Relaxed structures: K2MoO2S2

Films of K2MoO2S2 with (001) faces were cut to different thicknesses. Each has the bulk's composition, and bare surfaces. The in-plane lattice was held at the bulk's, and all atoms relaxed.

K2MoO2S2 (C2/c), relaxed in r2SCAN+rVV10:
{"group": "C2/c", "cell": {"a": 10.938, "b": 7.053, "c": 9.461, "beta": 120.59}, "sites": [["K", "8f", 0.2068, 0.0539, 0.8348], ["Mo", "4e", 0, 0.4266, 0.25], ["O", "8f", 0.1535, 0.4346, 0.8292], ["S", "8f", 0.0166, 0.2397, 0.4476]]}

The (001) surface of K2MoO2S2 (C2/c), 4.1 Å film, relaxed in HSE06:
7
Lattice="6.7682 -0.0578 0 -3.0275 6.0536 0 0 0 16.1895" pbc="T T F"
S 2.999 0.253 6.418
K 1.888 3.503 7.236
O 3.864 5.311 7.723
Mo -1.206 5.485 8.095
O -0.564 3.909 8.467
K 5.449 1.281 8.954
S 2.042 0.85 9.772

The (001) surface of K2MoO2S2 (C2/c), 4.1 Å film, relaxed in PBEsol:
7
Lattice="6.5921 0 0 -2.8981 5.9209 0 0 0 16.1895" pbc="T T F"
S 2.974 0.276 6.422
K 1.877 3.426 7.224
O 3.761 5.264 7.702
Mo -1.123 5.387 8.095
O -0.482 3.799 8.487
K 5.287 1.298 8.966
S 1.975 0.899 9.767

The (001) surface of K2MoO2S2 (C2/c), 4.1 Å film, relaxed in r2SCAN:
7
Lattice="6.6391 0.032 0 -2.89 5.9772 0 0 0 16.1895" pbc="T T F"
S 2.981 0.279 6.416
K 1.922 3.483 7.214
O 3.825 5.348 7.709
Mo -1.107 5.443 8.095
O -0.47 3.854 8.481
K 5.331 1.357 8.975
S 1.987 0.899 9.773

The (001) surface of K2MoO2S2 (C2/c), 4.1 Å film, relaxed in r2SCAN+rVV10:
7
Lattice="6.5095 0.096 0 -2.7755 5.8888 0 0 0 16.1895" pbc="T T F"
S 2.942 0.302 6.415
K 1.945 3.443 7.179
O 3.774 5.346 7.708
Mo -1.03 5.381 8.095
O -0.398 3.791 8.481
K 5.207 1.408 9.01
S 1.947 0.922 9.775

The (001) surface of K2MoO2S2 (C2/c), 8.2 Å film, relaxed in HSE06:
14
Lattice="6.7682 -0.0578 0 -3.0275 6.0536 0 0 0 20.2942" pbc="T T F"
S 3.247 0.081 6.401
K 1.983 3.534 7.447
O 3.977 5.373 7.407
Mo -1.165 5.494 7.98
O -0.662 3.933 8.578
K 5.399 1.186 8.851
S 1.977 0.956 9.605
S 2.675 4.471 10.69
K -0.746 4.241 11.443
O 5.314 1.494 11.716
Mo 2.79 5.987 12.314
K 2.67 1.893 12.847
O 0.676 0.054 12.887
S 1.405 5.346 13.893

The (001) surface of K2MoO2S2 (C2/c), 8.2 Å film, relaxed in PBEsol:
14
Lattice="6.5921 0 0 -2.8981 5.9209 0 0 0 20.2942" pbc="T T F"
S 3.135 0.256 6.478
K 1.92 3.51 7.446
O 3.815 5.4 7.444
Mo -1.141 5.464 8.04
O -0.603 3.877 8.589
K 5.182 1.267 8.906
S 1.852 1.014 9.706
S 2.725 4.356 10.588
K -0.605 4.103 11.388
O 5.18 1.493 11.705
Mo 2.82 5.827 12.254
K 2.657 1.86 12.848
O -2.135 5.891 12.85
S 1.442 5.114 13.817

The (001) surface of K2MoO2S2 (C2/c), 8.2 Å film, relaxed in r2SCAN:
14
Lattice="6.6391 0.032 0 -2.89 5.9772 0 0 0 20.2942" pbc="T T F"
S 3.147 0.261 6.456
K 1.974 3.569 7.439
O 3.881 5.495 7.437
Mo -1.121 5.525 8.024
O -0.592 3.936 8.571
K 5.219 1.329 8.898
S 1.873 1.02 9.697
S 2.763 4.436 10.597
K -0.583 4.127 11.396
O 5.228 1.52 11.723
Mo 2.867 5.908 12.27
K 2.662 1.887 12.855
O -2.135 5.938 12.857
S 1.489 5.195 13.838

The (001) surface of K2MoO2S2 (C2/c), 8.2 Å film, relaxed in r2SCAN+rVV10:
14
Lattice="6.5095 0.096 0 -2.7755 5.8888 0 0 0 20.2942" pbc="T T F"
S 3.058 0.389 6.495
K 1.959 3.577 7.411
O 3.788 5.561 7.455
Mo -1.089 5.52 8.049
O -0.548 3.921 8.553
K 5.048 1.434 8.95
S 1.788 1.065 9.752
S 2.81 4.381 10.542
K -0.45 4.012 11.344
O 5.146 1.525 11.742
Mo 2.911 5.814 12.246
O -1.966 5.773 12.839
K 2.639 1.869 12.884
S 1.54 5.056 13.799

The (001) surface of K2MoO2S2 (C2/c), 12.3 Å film, relaxed in HSE06:
21
Lattice="6.7682 -0.0578 0 -3.0275 6.0536 0 0 0 24.3989" pbc="T T F"
S 3.239 0.074 6.355
K 1.979 3.51 7.378
O 3.981 5.34 7.372
Mo -1.158 5.473 7.942
O -0.636 3.914 8.531
K 5.394 1.175 8.746
S 1.983 0.93 9.567
S 2.811 4.424 10.624
O 5.291 1.421 11.532
K -0.728 4.179 11.451
Mo 2.818 5.975 12.199
O 0.669 0.14 12.867
K 2.764 2 12.948
S 1.429 5.286 13.774
S -1.345 3.007 14.832
K 0.402 0.125 15.652
O 2.486 1.966 15.868
Mo 4.116 2.183 16.456
O 4.765 0.686 17.027
K 0.973 4.137 17.02
S 4.101 3.701 18.044

The (001) surface of K2MoO2S2 (C2/c), 12.3 Å film, relaxed in PBEsol:
21
Lattice="6.5921 0 0 -2.8981 5.9209 0 0 0 24.3989" pbc="T T F"
S 3.123 0.215 6.469
K 1.91 3.47 7.444
O 3.813 5.341 7.451
Mo -1.142 5.426 8.046
O -0.591 3.848 8.606
K 5.177 1.246 8.834
S 1.841 0.987 9.7
S 2.751 4.335 10.605
O 5.101 1.468 11.545
K -0.649 4.08 11.453
Mo 2.782 5.872 12.199
O 0.706 0.097 12.853
K 2.681 2.002 12.945
S 1.416 5.169 13.794
S -1.192 2.879 14.699
K 0.473 0.068 15.565
O 2.447 1.952 15.793
Mo 4.107 2.151 16.353
O 4.75 0.643 16.948
K 1.008 4.033 16.955
S 4.143 3.691 17.929

The (001) surface of K2MoO2S2 (C2/c), 12.3 Å film, relaxed in r2SCAN:
21
Lattice="6.6391 0.032 0 -2.89 5.9772 0 0 0 24.3989" pbc="T T F"
S 3.138 0.212 6.441
K 1.966 3.525 7.43
O 3.882 5.432 7.438
Mo -1.12 5.483 8.024
O -0.578 3.903 8.585
K 5.218 1.306 8.811
S 1.865 0.991 9.683
S 2.797 4.412 10.602
O 5.145 1.491 11.546
K -0.629 4.097 11.462
Mo 2.828 5.952 12.199
O 0.693 0.094 12.853
K 2.683 2.031 12.937
S 1.459 5.246 13.797
S -1.204 2.905 14.716
K 0.496 0.078 15.588
O 2.486 1.992 15.814
Mo 4.143 2.2 16.374
O 4.788 0.692 16.961
K 1.028 4.11 16.969
S 4.176 3.738 17.958

The (001) surface of K2MoO2S2 (C2/c), 12.3 Å film, relaxed in r2SCAN+rVV10:
21
Lattice="6.5095 0.096 0 -2.7755 5.8888 0 0 0 24.3989" pbc="T T F"
S 2.98 0.35 6.494
K 1.886 3.552 7.432
O 3.725 5.511 7.482
Mo -1.15 5.497 8.072
O -0.596 3.911 8.6
K 4.984 1.435 8.875
S 1.72 1.067 9.751
S 2.76 4.38 10.587
K -0.545 4.019 11.437
O 5.004 1.534 11.572
Mo 2.82 5.903 12.199
O 0.712 0.054 12.827
K 2.608 2.052 12.962
S 1.48 5.178 13.812
S -1.039 2.788 14.648
K -2.144 5.882 15.524
O 2.534 1.959 15.799
Mo 4.202 2.158 16.327
O 4.847 0.654 16.917
K 1.12 4.029 16.967
S 4.272 3.701 17.905
